Relaxed structures: VSe2

In VSe2, a fraction x of the Se atoms was replaced by S. Every composition used one cell of 12 atoms with 8 of these sites, and the atoms and the lattice relaxed.

VSe2 (R-3m), spin-polarized, relaxed in r2SCAN+D3(BJ) (our DFT code):
{"group": "R-3m", "cell": {"a": 3.39, "c": 18.761}, "sites": [["Se", "6c", 0, 0, 0.2514], ["V", "3a", 0, 0, 0]]}

VSe2 (R-3m), spin-polarized, relaxed in vdW-DF2 (VASP):
{"group": "R-3m", "cell": {"a": 3.552, "c": 19.562}, "sites": [["Se", "6c", 0, 0, 0.2539], ["V", "3a", 0, 0, 0]]}

VSe2 (R-3m), spin-polarized, relaxed in r2SCAN+D3(BJ)-ATM (our DFT code):
{"group": "R-3m", "cell": {"a": 3.396, "c": 18.92}, "sites": [["Se", "6c", 0, 0, 0.2521], ["V", "3a", 0, 0, 0]]}

VSe2 (R-3m), spin-polarized, relaxed in LDA (CP2K) (doubtful):
{"group": "R-3m", "cell": {"a": 3.251, "c": 18.637}, "sites": [["Se", "6c", 0, 0, 0.2493], ["V", "3a", 0, 0, 0]]}

V4Se5S3 (Cm), spin-polarized, relaxed in rVV10 (our DFT code):
{"group": "Cm", "cell": {"a": 11.554, "b": 6.67, "c": 7.405, "beta": 122.71}, "sites": [["S", "2a", 0.245, 0, 0.224], ["S", "2a", 0.2476, 0.5, 0.2359], ["S", "2a", 0.2563, 0.5, 0.7743], ["Se", "2a", 0.2476, 0, 0.7506], ["Se", "4b", 0.0066, 0.2522, 0.2596], ["Se", "4b", 0.4926, 0.2509, 0.7408], ["V", "2a", 0.0021, 0, 0.0061], ["V", "2a", 0.0062, 0.5, 0.0024], ["V", "4b", 0.2484, 0.26, 0.003]]}

V4Se5S3 (Cm), spin-polarized, relaxed in vdW-DF2 (VASP):
{"group": "Cm", "cell": {"a": 12.173, "b": 6.996, "c": 7.683, "beta": 124.32}, "sites": [["S", "2a", 0.2439, 0, 0.2156], ["S", "2a", 0.249, 0.5, 0.2337], ["S", "2a", 0.2533, 0.5, 0.7788], ["Se", "2a", 0.2521, 0, 0.7728], ["Se", "4b", 0.0014, 0.2527, 0.2435], ["Se", "4b", 0.4904, 0.2549, 0.7488], ["V", "2a", 0.0141, 0.5, 0.997], ["V", "2a", 0.0208, 0, 0.0317], ["V", "4b", 0.2416, 0.2773, 0.993]]}

V4Se3S5 (Cm), spin-polarized, relaxed in rVV10 (our DFT code):
{"group": "Cm", "cell": {"a": 11.409, "b": 6.578, "c": 7.329, "beta": 123.04}, "sites": [["S", "2a", 0.2479, 0, 0.7579], ["S", "4b", 0.0027, 0.2509, 0.7674], ["S", "4b", 0.4981, 0.2516, 0.2325], ["Se", "2a", 0.2381, 0.5, 0.7317], ["Se", "2a", 0.2582, 0.5, 0.2594], ["Se", "2a", 0.2592, 0, 0.266], ["V", "2a", 0.4936, 0, 0.9967], ["V", "2a", 0.4981, 0.5, 0.9947], ["V", "4b", 0.2517, 0.2437, 0.9969]]}

V4Se3S5 (Cm), spin-polarized, relaxed in vdW-DF2 (VASP):
{"group": "Cm", "cell": {"a": 12.006, "b": 6.914, "c": 7.562, "beta": 124.15}, "sites": [["S", "2a", 0.2523, 0, 0.2399], ["S", "4b", 0.005, 0.2524, 0.7733], ["S", "4b", 0.4948, 0.252, 0.2194], ["Se", "2a", 0.2489, 0, 0.7438], ["Se", "2a", 0.2511, 0.5, 0.7626], ["Se", "2a", 0.2594, 0.5, 0.2519], ["V", "2a", 0.0144, 0, 0.9901], ["V", "2a", 0.4988, 0, 0.0314], ["V", "4b", 0.2377, 0.2339, 0.9974]]}

V4Se3S5 (Cm), spin-polarized, relaxed in r2SCAN+D3(BJ)-ATM (our DFT code):
{"group": "Cm", "cell": {"a": 11.467, "b": 6.59, "c": 7.248, "beta": 122.86}, "sites": [["S", "2a", 0.2522, 0, 0.2471], ["S", "4b", 0.0041, 0.2523, 0.7675], ["S", "4b", 0.4922, 0.2523, 0.2238], ["Se", "2a", 0.245, 0, 0.7391], ["Se", "2a", 0.2501, 0.5, 0.756], ["Se", "2a", 0.2574, 0.5, 0.26], ["V", "2a", 0.0033, 0.5, 0.0108], ["V", "2a", 0.0125, 0, 0.0005], ["V", "4b", 0.2434, 0.2358, 0.002]]}

V4Se3S5 (Cm), spin-polarized, relaxed in HSE06+D3(BJ) (our DFT code):
{"group": "Cm", "cell": {"a": 11.26, "b": 6.546, "c": 7.036, "beta": 123.47}, "sites": [["S", "2a", 0.2479, 0, 0.7526], ["S", "4b", 0.0023, 0.2502, 0.7629], ["S", "4b", 0.4993, 0.2513, 0.2374], ["Se", "2a", 0.238, 0.5, 0.7311], ["Se", "2a", 0.2562, 0.5, 0.2613], ["Se", "2a", 0.2607, 0, 0.2686], ["V", "2a", 0.4899, 0, 0.9919], ["V", "2a", 0.4998, 0.5, 0.9965], ["V", "4b", 0.2521, 0.246, 0.9987]]}

V4Se3S5 (Cm), spin-polarized, relaxed in LDA (CP2K) (doubtful):
{"group": "Cm", "cell": {"a": 10.925, "b": 6.308, "c": 7.095, "beta": 122.69}, "sites": [["S", "2a", 0.253, 0, 0.2455], ["S", "4b", 0.0002, 0.2491, 0.2395], ["S", "4b", 0.4999, 0.2488, 0.7628], ["Se", "2a", 0.2391, 0, 0.7294], ["Se", "2a", 0.2398, 0.5, 0.7342], ["Se", "2a", 0.2635, 0.5, 0.2734], ["V", "2a", 0.0015, 0.5, 0.0035], ["V", "2a", 0.0045, 0, 0.0033], ["V", "4b", 0.2492, 0.2449, 0.0031]]}

V4SeS7 (R3m), spin-polarized, relaxed in r2SCAN+D3(BJ) (our DFT code):
{"group": "R3m", "cell": {"a": 6.514, "c": 17.818}, "sites": [["S", "3a", 0, 0, 0.7516], ["S", "9b", 0.1672, 0.3345, 0.5865], ["S", "9b", 0.1683, 0.3366, 0.0786], ["Se", "3a", 0, 0, 0.248], ["V", "3a", 0, 0, 0.0029], ["V", "9b", 0.1766, 0.3533, 0.3341]]}

V4SeS7 (R3m), spin-polarized, relaxed in rVV10 (our DFT code):
{"group": "R3m", "cell": {"a": 6.503, "c": 18.116}, "sites": [["S", "3a", 0, 0, 0.2504], ["S", "9b", 0.0009, 0.5004, 0.7467], ["S", "9b", 0.0021, 0.501, 0.2528], ["Se", "3a", 0, 0, 0.756], ["V", "3a", 0, 0, 0.9985], ["V", "9b", 0.0079, 0.504, 0.9989]]}

V4SeS7 (R3m), spin-polarized, relaxed in vdW-DF2 (VASP):
{"group": "R3m", "cell": {"a": 6.838, "c": 18.407}, "sites": [["S", "3a", 0, 0, 0.751], ["S", "9b", 0.0036, 0.5018, 0.2441], ["S", "9b", 0.0038, 0.5019, 0.7578], ["Se", "3a", 0, 0, 0.2492], ["V", "3a", 0, 0, 0.4883], ["V", "9b", 0.03, 0.515, 0.502]]}

V4SeS7 (R3m), spin-polarized, relaxed in HSE06+D3(BJ) (our DFT code):
{"group": "R3m", "cell": {"a": 6.464, "c": 17.3}, "sites": [["S", "3a", 0, 0, 0.25], ["S", "9b", 0.1673, 0.3346, 0.0859], ["S", "9b", 0.168, 0.3359, 0.5813], ["Se", "3a", 0, 0, 0.7437], ["V", "3a", 0, 0, 0.5015], ["V", "9b", 0.1699, 0.3398, 0.8344]]}

VS2 (R-3m), spin-polarized, relaxed in r2SCAN+D3(BJ) (our DFT code):
{"group": "R-3m", "cell": {"a": 3.224, "c": 17.719}, "sites": [["S", "6c", 0, 0, 0.2524], ["V", "3a", 0, 0, 0]]}

VS2 (R-3m), spin-polarized, relaxed in vdW-DF2 (VASP):
{"group": "R-3m", "cell": {"a": 3.36, "c": 18.35}, "sites": [["S", "6c", 0, 0, 0.2548], ["V", "3a", 0, 0, 0]]}

VS2 (R-3m), spin-polarized, relaxed in r2SCAN+D3(BJ)-ATM (our DFT code):
{"group": "R-3m", "cell": {"a": 3.236, "c": 17.857}, "sites": [["S", "6c", 0, 0, 0.2532], ["V", "3a", 0, 0, 0]]}
